Relaxed structures: TaNb2CN2

In TaNb2CN2, every Nb atom was replaced by Mo or W. Each began in the structure of TaNb2CN2, and the atoms and the lattice relaxed within its symmetry.

TaNb2CN2 (P-6m2), relaxed in PBE (Quantum ESPRESSO):
{"group": "P-6m2", "cell": {"a": 2.989, "c": 8.63}, "sites": [["C", "1a", 0, 0, 0], ["N", "2g", 0, 0, 0.3378], ["Nb", "2h", "1/3", "2/3", 0.1646], ["Ta", "1d", "1/3", "2/3", 0.5]]}

TaW2CN2 (P-6m2), relaxed in PBE (Quantum ESPRESSO):
{"group": "P-6m2", "cell": {"a": 2.922, "c": 8.591}, "sites": [["C", "1a", 0, 0, 0], ["N", "2g", 0, 0, 0.3302], ["Ta", "1d", "1/3", "2/3", 0.5], ["W", "2h", "1/3", "2/3", 0.1636]]}

TaMo2CN2 (P-6m2), held on the lattice of TaNb2CN2, relaxed in PBEsol (VASP):
{"group": "P-6m2", "cell": {"a": 2.962, "c": 8.559}, "sites": [["C", "1a", 0, 0, 0], ["Mo", "2h", "1/3", "2/3", 0.164], ["N", "2g", 0, 0, 0.3315], ["Ta", "1d", "1/3", "2/3", 0.5]]}
